Relaxed structures: AuRhO2

In AuRhO2, every Rh atom was replaced by Al or Ir. Each began in the structure of AuRhO2, and the atoms and the lattice relaxed within its symmetry.

AuRhO2 (P63/mmc), relaxed in PBEsol (Quantum ESPRESSO):
{"group": "P6_3/mmc", "cell": {"a": 3.068, "c": 12.264}, "sites": [["Au", "2c", "1/3", "2/3", 0.25], ["O", "4f", "1/3", "2/3", 0.0814], ["Rh", "2a", 0, 0, 0]]}

AuRhO2 (P63/mmc), relaxed in LDA (GPAW):
{"group": "P6_3/mmc", "cell": {"a": 3.041, "c": 12.237}, "sites": [["Au", "2c", "1/3", "2/3", 0.25], ["O", "4f", "1/3", "2/3", 0.0806], ["Rh", "2a", 0, 0, 0]]}

AuAlO2 (P63/mmc), relaxed in N12 (VASP):
{"group": "P6_3/mmc", "cell": {"a": 2.884, "c": 12.162}, "sites": [["Al", "2a", 0, 0, 0], ["Au", "2c", "1/3", "2/3", 0.25], ["O", "4f", "1/3", "2/3", 0.0766]]}

AuAlO2 (P63/mmc), relaxed in LDA (GPAW):
{"group": "P6_3/mmc", "cell": {"a": 2.878, "c": 12.162}, "sites": [["Al", "2a", 0, 0, 0], ["Au", "2c", "1/3", "2/3", 0.25], ["O", "4f", "1/3", "2/3", 0.0774]]}

AuIrO2 (P63/mmc), relaxed in PBEsol (Quantum ESPRESSO):
{"group": "P6_3/mmc", "cell": {"a": 3.143, "c": 12.12}, "sites": [["Au", "2c", "1/3", "2/3", 0.25], ["Ir", "2a", 0, 0, 0], ["O", "4f", "1/3", "2/3", 0.0783]]}

AuIrO2 (P63/mmc), relaxed in N12 (VASP):
{"group": "P6_3/mmc", "cell": {"a": 3.156, "c": 12.088}, "sites": [["Au", "2c", "1/3", "2/3", 0.25], ["Ir", "2a", 0, 0, 0], ["O", "4f", "1/3", "2/3", 0.0781]]}

AuIrO2 (P63/mmc), relaxed in LDA (GPAW):
{"group": "P6_3/mmc", "cell": {"a": 3.102, "c": 12.1}, "sites": [["Au", "2c", "1/3", "2/3", 0.25], ["Ir", "2a", 0, 0, 0], ["O", "4f", "1/3", "2/3", 0.0771]]}

AuAlO2 (P63/mmc), held on the lattice of AuRhO2, relaxed in r2SCAN (VASP):
{"group": "P6_3/mmc", "cell": {"a": 3.1, "c": 12.254}, "sites": [["Al", "2a", 0, 0, 0], ["Au", "2c", "1/3", "2/3", 0.25], ["O", "4f", "1/3", "2/3", 0.0751]]}

AuAlO2 (P63/mmc), held on the lattice of AuRhO2, relaxed in PBEsol (Quantum ESPRESSO):
{"group": "P6_3/mmc", "cell": {"a": 3.068, "c": 12.263}, "sites": [["Al", "2a", 0, 0, 0], ["Au", "2c", "1/3", "2/3", 0.25], ["O", "4f", "1/3", "2/3", 0.076]]}

AuAlO2 (P63/mmc), held on the lattice of AuRhO2, relaxed in N12 (VASP):
{"group": "P6_3/mmc", "cell": {"a": 3.082, "c": 12.215}, "sites": [["Al", "2a", 0, 0, 0], ["Au", "2c", "1/3", "2/3", 0.25], ["O", "4f", "1/3", "2/3", 0.0745]]}

AuAlO2 (P63/mmc), held on the lattice of AuRhO2, relaxed in LDA (GPAW):
{"group": "P6_3/mmc", "cell": {"a": 3.041, "c": 12.237}, "sites": [["Al", "2a", 0, 0, 0], ["Au", "2c", "1/3", "2/3", 0.25], ["O", "4f", "1/3", "2/3", 0.0757]]}
